Relaxed structures: Ni3AgCu2Sn2

In Ni3AgCu2Sn2, every Sn atom was replaced by Ge, In or Bi. Each began in the structure of Ni3AgCu2Sn2, and the atoms and the lattice relaxed within its symmetry.

Ni3AgCu2Ge2 (Pmm2), held on the lattice of Ni3AgCu2Sn2, relaxed in PBE (VASP):
{"group": "Pmm2", "cell": {"a": 4.355, "b": 5.721, "c": 4.661}, "sites": [["Ag", "1c", 0.5, 0, 0.3256], ["Cu", "2h", 0.5, 0.2708, 0.8256], ["Ge", "1a", 0, 0, 0.7463], ["Ge", "1d", 0.5, 0.5, 0.3216], ["Ni", "1b", 0, 0.5, 0.6494], ["Ni", "2g", 0, 0.2806, 0.153]]}
